Relaxed structures: InGa2AlP4

Films of InGa2AlP4 with (010) faces were cut to different thicknesses. Each has the bulk's composition, and bare surfaces. Indices refer to the conventional cell of the ordered crystal (Cm). On the hexagonal axes of the simpler crystal in which Al and In aren't told apart, (010) is of the type {11-20}. The in-plane lattice was held at the bulk's, and all atoms relaxed.

InGa2AlP4 (Cm), relaxed in r2SCAN (VASP):
{"group": "Cm", "cell": {"a": 14.619, "b": 3.925, "c": 6.797, "beta": 117.58}, "sites": [["Al", "2a", 0.2497, 0, 0.5845], ["Ga", "2a", 0.0039, 0.5, 0.1703], ["Ga", "2a", 0.4972, 0.5, 0.6643], ["In", "2a", 0.2511, 0.5, 0.0826], ["P", "2a", 0.1791, 0, 0.8313], ["P", "2a", 0.1873, 0.5, 0.368], ["P", "2a", 0.4361, 0, 0.7719], ["P", "2a", 0.4457, 0.5, 0.2771]]}

The (010) surface of InGa2AlP4 (Cm), 3.9 Å film, relaxed in r2SCAN (VASP):
16
Lattice="12.961 -0.0023 0 -0.0138 6.7978 0 0 0 14.9582" pbc="T T F"
P 7.283 5.705 6.146
P 4.145 0.983 6.263
P 10.783 1.159 6.282
P 0.928 5.737 6.68
Ga 6.333 0.83 6.955
In 9.582 5.926 7.067
Ga 12.821 0.874 7.307
Al 3.153 5.968 7.276
Al 9.641 2.567 7.682
Ga 6.333 4.274 7.651
In 3.108 2.529 7.892
Ga 12.807 4.228 8.003
P 7.416 2.337 8.278
P 10.618 4.381 8.696
P 4.296 4.559 8.676
P 0.809 2.307 8.812

The (010) surface of InGa2AlP4 (Cm), 5.9 Å film, relaxed in r2SCAN (VASP):
24
Lattice="12.961 -0.0023 0 -0.0138 6.7978 0 0 0 16.9164" pbc="T T F"
P 4.161 1.197 6.227
P 10.623 1.347 6.336
P 7.165 5.457 6.326
P 0.856 5.64 6.402
In 9.568 5.926 6.733
Ga 6.314 0.73 6.872
Ga 12.794 0.845 6.885
Al 3.095 6.047 6.859
In 3.366 2.215 8.458
P 7.375 2.2 8.458
Al 9.873 2.185 8.458
P 0.812 2.323 8.458
P 10.693 4.428 8.458
Ga 6.58 4.541 8.458
Ga 0.132 4.63 8.458
P 4.142 4.65 8.458
Ga 6.314 0.73 10.045
Ga 12.794 0.845 10.032
Al 3.095 6.047 10.058
In 9.568 5.926 10.184
P 0.856 5.64 10.514
P 10.623 1.347 10.58
P 7.165 5.457 10.59
P 4.161 1.197 10.69

The (010) surface of InGa2AlP4 (Cm), 7.8 Å film, relaxed in r2SCAN (VASP):
32
Lattice="12.961 -0.0023 0 -0.0138 6.7978 0 0 0 18.8746" pbc="T T F"
P 4.134 1.135 6.178
P 10.633 1.317 6.308
P 7.151 5.53 6.288
P 0.851 5.643 6.511
In 9.535 5.949 6.824
Ga 6.282 0.769 6.908
Ga 12.748 0.819 7.03
Al 3.08 6.047 6.985
In 3.314 2.233 8.307
Al 9.814 2.233 8.324
Ga 6.523 4.54 8.332
P 7.358 2.259 8.388
P 0.786 2.276 8.548
P 10.67 4.434 8.46
Ga 0.092 4.555 8.463
P 4.126 4.624 8.511
P 7.26 5.674 10.327
P 4.196 1.036 10.415
Ga 6.579 1.155 10.412
P 10.613 1.224 10.364
Ga 0.049 1.142 10.543
P 0.871 5.659 10.487
Al 3.327 5.633 10.551
In 9.787 5.631 10.568
Ga 6.261 4.219 11.845
Al 9.567 2.647 11.89
Ga 12.756 4.166 11.967
In 3.061 2.552 12.051
P 7.339 2.243 12.363
P 0.678 2.132 12.587
P 4.145 4.717 12.567
P 10.608 4.533 12.697

The (010) surface of InGa2AlP4 (Cm), 9.8 Å film, relaxed in r2SCAN (VASP):
40
Lattice="12.961 -0.0023 0 -0.0138 6.7978 0 0 0 20.8329" pbc="T T F"
P 4.14 1.17 6.181
P 10.594 1.319 6.338
P 7.114 5.504 6.354
P 0.846 5.663 6.459
In 9.505 5.941 6.788
Al 3.075 6.07 6.932
Ga 6.259 0.754 6.956
Ga 12.734 0.826 6.983
In 3.305 2.24 8.328
Al 9.798 2.213 8.382
P 10.675 4.404 8.374
Ga 6.511 4.526 8.418
Ga 0.089 4.587 8.425
P 7.348 2.243 8.45
P 0.775 2.31 8.48
P 4.113 4.63 8.456
P 4.182 1.067 10.416
Ga 6.563 1.091 10.416
Ga 0.017 1.155 10.416
P 10.584 1.227 10.416
P 7.246 5.604 10.416
In 9.786 5.608 10.416
P 0.848 5.69 10.416
Al 3.275 5.674 10.416
P 7.348 2.243 12.382
P 0.775 2.31 12.353
Ga 6.511 4.526 12.415
Ga 0.089 4.587 12.407
P 4.113 4.63 12.377
In 3.305 2.24 12.505
Al 9.798 2.213 12.451
P 10.675 4.404 12.459
Ga 12.734 0.826 13.849
Ga 6.259 0.754 13.877
Al 3.075 6.07 13.901
In 9.505 5.941 14.045
P 0.846 5.663 14.374
P 10.594 1.319 14.495
P 7.114 5.504 14.479
P 4.14 1.17 14.652
